Crystal record: Cd2Ga2O5 (R3m)

This crystal was modelled from Cd2In2O5 (R3m) by replacing In by Ga.

How was it computed?
HSE06: hybrid DFT (VASP), gave the structure
r2SCAN: meta-GGA DFT (VASP), relaxed for itself
MACE-MPA-0: machine-learned potential, relaxed for itself

Computing times, on virtual CPUs of a shared Intel Xeon server
Method | k-points | One run
HSE06 (VASP) | 4×4×4 | 19 min on 16 CPUs
r2SCAN (VASP) | 10×10×10 | 6 min on 2 CPUs
mTASK (VASP) | 10×10×10 | 23 min on 2 CPUs
MACE-MPA-0 | n/a | under 1 s on 1 CPU
One run is the wall time to compute the 9-atom cell from scratch, at fixed geometry with those k-points, plus any analysis of its bands, orbitals and charges, which differs between methods. Semilocal runs correct the energies, forces and stresses of HSE06 (VASP) for a coarse k-mesh, and a single run's time leaves them out.

The HSE06 k-mesh is coarse, which can put its gap about 0.1 eV off.

Where are the atoms?
data_Cd2Ga2O5
_symmetry_space_group_name_H-M 'R3m'
_symmetry_Int_Tables_number 160
_cell_length_a 3.291
_cell_length_b 3.291
_cell_length_c 36.39
_cell_angle_alpha 90
_cell_angle_beta 90
_cell_angle_gamma 120
loop_
_atom_site_label
_atom_site_fract_x
_atom_site_fract_y
_atom_site_fract_z
O1 0 0 0.92
O2 0 0 0.7787
O3 0 0 0.6409
O4 0 0 0.5325
O5 0 0 0.0615
Cd1 0 0 0.0008
Cd2 0 0 0.8393
Ga1 0 0 0.5867
Ga2 0 0 0.4201

Cd has 4 O at 2.13 to 2.21 Å.

What does the calculation predict?
Property | HSE06 | r2SCAN | MACE-MPA-0
Band gap (eV) | 1.42 | 0.36 | n/a
Formation energy (eV/atom) | −1.420 | −1.564 | −1.514
Volume per atom (Å³) | 12.64 | 12.65 | 13.14
Bulk modulus (GPa) | n/a | n/a | 128
Harmonic-mean electron mass (m_e) | n/a | 0.145 | n/a

In HSE06 the valence edge is mainly O p; the conduction edge is mainly Ga s and O s. Local-orbital LDA in the program SIESTA disagrees on the band gap, giving 0.00 eV. PBEsol in the program VASP disagrees on the band gap, giving 0.00 eV.

What is known of its stability?
At 0 K, MACE-MPA-0 finds no imaginary vibration in a supercell of 36 atoms.